CsSr2O6I (R-3)

CsSr2O6I was built from KSr2O6I (R-3) by replacing K by Cs.

The geometry is from r2SCAN (our DFT code, 500 eV cutoff) under symmetry constraints. Single-point runs followed with the hybrid HSE06 (VASP). Values from PBEsol (VASP) and the machine-learned potential SevenNet-l3i5+D3(BJ) follow a separate relaxation.

Computing times, on virtual CPUs of a shared AMD EPYC server
Method | k-points | One run
r2SCAN (our DFT code) | 5×5×5 | 29 s on 1 CPU
PBEsol (VASP) | 5×5×5 | not given
r2SCAN+D4 (our DFT code) | 5×5×5 | 19 s on 1 CPU
rMGGAC (VASP) | 5×5×5 | not given
MN15 (VASP) | 3×3×3 | not given
HSE06 (VASP) | 3×3×3 | not given
HSE06+BSE (VASP) | 5×5×5 | not given
SevenNet-l3i5+D3(BJ) | n/a | under 1 s on 1 CPU
One run is the wall time to compute the 10-atom cell from scratch, at fixed geometry with those k-points, plus any analysis of its bands, orbitals and charges, which differs between methods. The time of a method with +BSE in its name includes its semilocal bands and screening, but not the run whose gap it borrows.

Spin-orbit coupling is left out of the properties listed below, though the crystal holds I. The formation energy's elemental references include the I2 molecule.

The crystal is trigonal, R-3 (No. 148, hexagonal axes), with a = 6.449 Å, c = 14.886 Å. Its sites are O 18f (0.1200, 0.4135, 0.2420); Cs 3a (0, 0, 0); Sr 6c (0, 0, 0.2798); I 3b (0, 0, 1/2). Cs has 6 O at 3.03 Å; Sr has 6 O at 2.44 to 2.64 Å; I has 6 O at 1.89 Å.

At 0 K, r2SCAN finds no imaginary vibration at the zone centre, though SevenNet-l3i5+D3(BJ) finds a vibration that is very soft or unstable.

Band gap (eV): r2SCAN gives 3.32, HSE06 gives 4.38, PBEsol gives 2.50
Formation energy (eV/atom): r2SCAN gives −1.870, PBEsol gives −1.844, SevenNet-l3i5+D3(BJ) gives −1.846
Volume per atom (Å³): r2SCAN gives 17.87, PBEsol gives 17.64, SevenNet-l3i5+D3(BJ) gives 17.82
Mean static permittivity: r2SCAN gives 9.0, PBEsol gives 9.5
Bulk modulus (GPa): PBEsol gives 55, SevenNet-l3i5+D3(BJ) gives 53
Harmonic-mean electron mass (m_e): r2SCAN gives 0.558, PBEsol gives 0.552

In r2SCAN the gap is indirect; the valence edge is mainly O p. MN15 typically makes a semiconductor's gap 1.1 eV too wide. The hybrid MN15 in the program VASP disagrees on the band gap, giving 6.16 eV. Excitons were added by the Bethe-Salpeter equation (HSE06+BSE, in VASP), on r2SCAN bands moved rigidly to the gap of HSE06. In tests, such excitons' binding energies lay 10 to 90% above those of published calculations. The ions are held still. In a polar crystal their screening weakens the real binding, at times severalfold if it is well under 1 eV. The equation's k-mesh and limited bands can put its refractive index 5% off, or 10% near the absorption edge. HSE06's gap is often 1 to 3 eV too narrow in a wide-gap crystal, and about 1 eV in a thin film, which puts the excitons too low by as much, and an index up to 15% too high. In HSE06+BSE, the lowest direct exciton's binding energy is 1.84 eV and the mean refractive index at 589 nm is 1.84. The binding energy counts from the smallest direct gap, and that exciton is dark or weak.